Crystal record: Ti2FeIr2CuGa2 (P-4m2)

This crystal was modelled from Ti2FeIr2CuGa2 (P-4m2) by rearranging the Cu and Ir atoms into a pattern of space group P-4m2.

How was it computed?
We optimised the atoms and lattice with plane-wave PBEsol in GPAW, keeping the symmetry. For comparison we relaxed it with the machine-learned potential MACE-MPA-0, r2SCAN (VASP) and BEEF-vdW (VASP).

Computing times, on virtual CPUs of a shared Intel Xeon server
Method | k-points | One run
PBEsol (GPAW) | 8×8×6 | 2.7 min on 8 CPUs
BEEF-vdW (VASP) | 8×8×6 | not given
r2SCAN (VASP) | 8×8×6 | not given
MACE-MPA-0 | n/a | under 1 s on 1 CPU
PBEsol+DMFT (w2dynamics) | 10×10×8 | not given
One run is the wall time to compute the 8-atom cell from scratch, at fixed geometry with those k-points, plus any analysis of its bands, orbitals and charges, which differs between methods. DMFT's k-points and times are for primitive cells, which can have fewer atoms, and one run covers its bands and all the iterations of its loop.

BEEF-vdW is a GGA with nonlocal correlation for dispersion forces, fitted with surface chemistry in mind. The density of states is a broadened average over interpolated bands, and can be 20% or more from the value at the Fermi level itself. The spins were started parallel, and another order may lie lower. The k-mesh alone can make changes of about 3% in the density of states, so its trend here is hardly resolved.

What does the calculation predict?
Property | PBEsol | MACE-MPA-0 | r2SCAN | BEEF-vdW
Formation energy (eV/atom) | −0.545 | −0.524 | −0.587 | −0.520
Spin moment per atom (μB) | 0.12 | n/a | 0.18 | 0.16
Volume per atom (Å³) | 13.57 | 13.74 | 13.83 | 14.15
Bulk modulus (GPa) | n/a | 203 | n/a | n/a
Density of states at E_F (states/eV per atom) | 0.50 | n/a | 0.39 | 0.47

It has no band gap in PBEsol. Dynamical mean-field theory (PBEsol+DMFT in w2dynamics; U = 6.6 eV and J = 0.82 eV on Fe d; U = 3.7 eV and J = 0.57 eV on Ti d) describes the paramagnet at 600 K. Such results depend on U and J. The paramagnet is a metal whose quasiparticles are damped, so its mass enhancement is rough. It has a mass enhancement of 2.1 and unscreened d moments of up to 1.0 μB.

What is known of its stability?
At 0 K, MACE-MPA-0 finds no imaginary vibration in a supercell of 64 atoms.

Where are the atoms?
The crystal is tetragonal (P-4m2). Its primitive cell in POSCAR format:
Ti2FeIr2CuGa2
1.0
-4.301 0 0
0 -4.301 0
0 0 5.867
Ti Fe Ir Ga Cu
2 1 2 2 1
Direct
0.5 0 0.2436
0 0.5 0.7564
0 0 0
0.5 0.5 0.5
0.5 0.5 0
0.5 0 0.7499
0 0.5 0.2501
0 0 0.5